Relaxed structures: Al2InGa3Sb6

In Al2InGa3Sb6, one Ga atom in 9 was replaced by Si, Cd or Pb. All runs used one cell of 36 atoms, in which the atoms and the lattice relaxed.

Si substituting for Ga in Al2InGa3Sb6 (P31m), 1 in 9, relaxed in PBEsol:
36
Lattice="6.5738 3.7926 7.1643 6.5738 -3.7926 -7.1643 0 7.5785 -7.1607" pbc="T T T"
Sb 6.487 1.322 -11.667
Sb 8.765 4.946 -11.686
Sb 4.49 5.106 -11.673
Al 6.591 3.795 -10.735
Sb 6.588 3.797 -8.043
Ga 6.555 1.26 -7.166
Si 8.765 5.008 -7.192
Ga 4.404 5.084 -7.157
Sb 8.765 4.943 -4.57
Sb 2.191 1.149 -4.522
Sb 6.483 1.306 -4.514
Sb 11.047 1.306 -4.514
Sb 4.469 5.115 -4.503
Sb 6.466 8.899 -4.509
Al 4.381 0.002 -3.587
In 8.765 -0.01 -3.564
In 2.191 3.782 -3.578
Al 6.565 3.782 -3.606
Al 10.966 3.782 -3.606
Al 4.365 7.588 -3.57
In 8.765 7.592 -3.591
Sb 4.379 0.005 -0.912
Sb 6.587 3.792 -0.922
Sb 10.943 3.792 -0.922
Sb 4.369 7.59 -0.878
Sb 2.191 3.791 -0.766
Sb 8.765 7.575 -0.768
Sb 8.765 -0.019 -0.733
Ga 2.191 1.237 -0.018
Ga 6.526 1.277 -0.002
Ga 11.005 1.277 -0.002
Ga 8.765 5.023 -0.008
Ga 4.401 5.053 -0.002
Ga 6.552 8.877 0.008
Al 6.576 3.795 3.577
Sb 6.577 3.797 6.253

Cd substituting for Ga in Al2InGa3Sb6 (P31m), 1 in 9, relaxed in PBEsol:
36
Lattice="6.5633 3.7848 7.209 6.5633 -3.7848 -7.209 0 7.5715 -7.21" pbc="T T T"
Sb 6.458 1.299 -11.782
Sb 4.452 5.102 -11.775
Sb 8.751 4.94 -11.742
Al 6.534 3.768 -10.839
Sb 6.493 3.748 -8.181
Ga 6.526 1.29 -7.216
Ga 4.402 5.043 -7.229
Cd 8.751 5.001 -7.209
Sb 6.467 1.329 -4.56
Sb 11.035 1.329 -4.56
Sb 4.481 5.084 -4.573
Sb 6.487 8.887 -4.566
Sb 2.188 1.159 -4.543
Sb 8.751 4.931 -4.461
Al 4.38 0 -3.604
In 8.751 0.028 -3.601
In 2.188 3.798 -3.593
Al 6.569 3.789 -3.567
Al 10.933 3.789 -3.567
Al 4.405 7.553 -3.63
In 8.751 7.561 -3.568
Sb 4.446 7.532 -0.972
Sb 4.383 -0.001 -0.911
Sb 6.551 3.785 -0.894
Sb 10.951 3.785 -0.894
Sb 8.751 0.072 -0.807
Sb 2.188 3.797 -0.768
Sb 8.751 7.583 -0.76
Ga 2.188 1.234 0.014
Ga 6.552 1.289 -0.01
Ga 10.95 1.289 -0.01
Ga 8.751 5.02 0.001
Ga 4.413 5.075 -0.007
Ga 6.537 8.828 -0.02
Al 6.559 3.785 3.605
Sb 6.556 3.784 6.298

Pb substituting for Ga in Al2InGa3Sb6 (P31m), 1 in 9, relaxed in PBEsol:
36
Lattice="6.6011 3.8186 7.2175 6.6011 -3.8186 -7.2175 0 7.6352 -7.2164" pbc="T T T"
Sb 6.507 1.306 -11.785
Sb 4.487 5.148 -11.775
Sb 8.801 4.98 -11.739
Al 6.578 3.794 -10.877
Sb 6.39 3.688 -8.215
Pb 8.801 5.066 -7.284
Ga 6.569 1.245 -7.206
Ga 4.39 5.121 -7.221
Sb 6.495 1.328 -4.554
Sb 11.108 1.328 -4.554
Sb 4.494 5.125 -4.567
Sb 6.515 8.967 -4.557
Sb 2.2 1.16 -4.543
Sb 8.801 4.973 -4.361
Al 4.424 7.613 -3.66
Al 4.399 -0.004 -3.612
In 8.801 0.023 -3.64
In 2.2 3.813 -3.605
Al 6.569 3.797 -3.579
Al 11.034 3.797 -3.579
In 8.801 7.665 -3.568
Sb 4.612 7.507 -0.998
Sb 4.4 0.006 -0.916
Sb 6.594 3.829 -0.899
Sb 11.009 3.829 -0.899
Sb 8.801 0.249 -0.837
Sb 2.2 3.815 -0.774
Sb 8.801 7.645 -0.749
Ga 2.2 1.247 0.011
Ga 6.537 1.334 0.003
Ga 11.065 1.334 0.003
Ga 4.432 5.064 0.012
Ga 8.801 5.066 0.005
Ga 6.612 8.94 -0.003
Al 6.603 3.815 3.606
Sb 6.602 3.824 6.302
